Computed properties of Cu3Ag6In2 (C2/m)

Cu3Ag6In2 was built from Au3Ag6In2 (C2/m) by replacing Au by Cu.

Method
Our DFT code relaxed the cell in r2SCAN, with our DFT code's soft PAW datasets, plane waves to 500 eV, Gaussian smearing of 0.1 eV. A copy was also relaxed with the hybrid HSE06 (our DFT code), PBEsol (our DFT code) and the hybrid HSE12s+SOC (our DFT code).

Computing times, on virtual CPUs of a shared AMD EPYC server
Method | k-points | One run
r2SCAN (our DFT code) | 8×8×3 | 1.9 min on 1 CPU
PBEsol (our DFT code) | 8×8×3 | 76 s on 1 CPU
MS1 (VASP) | 8×8×3 | not given
r2SCAN+rVV10 (our DFT code) | 8×8×3 | 57 s on 1 CPU
HSE06 (our DFT code) | 8×8×3 | 81 s on 8 CPUs
HSE12s+SOC (our DFT code) | 8×8×3 | 5.1 min on 16 CPUs
One run is the wall time to compute the 11-atom cell from scratch, at fixed geometry with those k-points, plus any analysis of its bands, orbitals and charges, which differs between methods.

r2SCAN: This metal's shear constants change too much with the k-mesh or smearing to give. HSE06 tends to make a metal's bands too wide and its moments too large, so a GGA is often nearer to measurement. HSE12s+SOC tends to make a metal's bands too wide and its moments too large, so a GGA is often nearer to measurement. HSE12s is a refit of the screened hybrid HSE06, with more exact exchange of half the range. The density of states is a broadened average over interpolated bands, and can be 20% or more from the value at the Fermi level itself.

Structure
data_Cu3Ag6In2
_symmetry_space_group_name_H-M 'C2/m'
_symmetry_Int_Tables_number 12
_cell_length_a 9.216
_cell_length_b 3.909
_cell_length_c 10.416
_cell_angle_alpha 90
_cell_angle_beta 104.71
_cell_angle_gamma 90
loop_
_atom_site_label
_atom_site_fract_x
_atom_site_fract_y
_atom_site_fract_z
Ag1 0.7204 0 0.0865
Ag2 0.3686 0 0.5415
Ag3 0.4513 0 0.1816
In1 0.1833 0 0.2746
Cu1 0 0 0
Cu2 0.0837 0 0.63

Properties
Property | Method and value
Formation energy (eV/atom) | r2SCAN gives 0.048, HSE06 gives −0.001, PBEsol gives 0.028
Volume per atom (Å³) | r2SCAN gives 16.50, HSE06 gives 16.94, PBEsol gives 16.05, HSE12s+SOC gives 17.06
Bulk modulus (GPa) | r2SCAN gives 105, PBEsol gives 116
Density of states within 0.4 eV of E_F (states/eV per atom) | r2SCAN gives 0.28, HSE06 gives 0.25, PBEsol gives 0.29, HSE12s+SOC gives 0.25
Highest phonon at Γ (cm⁻¹) | PBEsol gives 176

It has no band gap in r2SCAN. It has none in HSE06 or HSE12s+SOC either.

Stability
At 0 K, PBEsol finds no imaginary vibration at the zone centre. In r2SCAN it is unstable against its elements.